Crystal record: PbBiAsO5 (P-1)

PbBiAsO5 was built from PbBiPO5 (P-1) by replacing P by As.

HSE06: hybrid DFT, gave the structure
r2SCAN: meta-GGA DFT, relaxed for itself
DD-r2SCANH+SOC: dielectric-dependent hybrid DFT, at the HSE06 geometry

Computing times, on virtual CPUs of a shared AMD EPYC server
Method | k-points | One run
HSE06 | 5×4×4 | 80 s on 4 CPUs
r2SCAN | 5×4×4 | 2 min on 1 CPU
r2SCAN+rVV10 | 5×4×4 | 53 s on 1 CPU
DD-r2SCANH+SOC | 3×2×2 | 2.9 min on 4 CPUs
One run is the wall time to compute the 16-atom cell from scratch, at fixed geometry with those k-points, plus any analysis of its bands, orbitals and charges, which differs between methods. One run of DD-r2SCANH+SOC leaves out the run for its permittivity.

DD-r2SCANH is a dielectric-dependent global hybrid on r2SCAN, whose share of exact exchange is 1/ε∞. By the cell's electronic permittivity in r2SCAN, 1/ε∞ is 24.3%.

The crystal is triclinic (P-1). Its primitive cell in extended XYZ format, in Å:
16
Lattice="6.1312 -0.0374 -0.0522 -1.514 7.0128 0.1442 -2.4479 -2.4964 6.2417" pbc="T T T"
O -1.744 -0.021 3.87
O 3.913 4.5 2.464
O -0.906 2.371 1.391
O 3.075 2.108 4.943
O -2.174 4.556 5.985
O 4.343 -0.077 0.348
O -0.243 3.128 3.923
O 2.413 1.351 2.411
O 0.413 4.795 1.881
O 1.756 -0.316 4.452
As -0.75 3.704 2.423
As 2.92 0.775 3.911
Pb -0.096 0.025 2.071
Pb 2.266 4.454 4.263
Bi -1.034 2.812 6.055
Bi 3.203 1.667 0.279

Property | HSE06 | r2SCAN | DD-r2SCANH+SOC
Band gap (eV) | 4.29 | 3.53 | 5.02
Formation energy (eV/atom) | −1.304 | −1.434 | n/a
Volume per atom (Å³) | 16.82 | 16.15 | n/a
Harmonic-mean electron mass (m_e) | 0.639 | 0.625 | n/a
Harmonic-mean hole mass (m_e) | 1.21 | n/a | n/a

In HSE06 the gap is indirect. PBEsol in a DFT program disagrees on the harmonic-mean hole mass, giving 2.44 m_e.

At 0 K, PBEsol in a DFT program finds no imaginary vibration at the zone centre.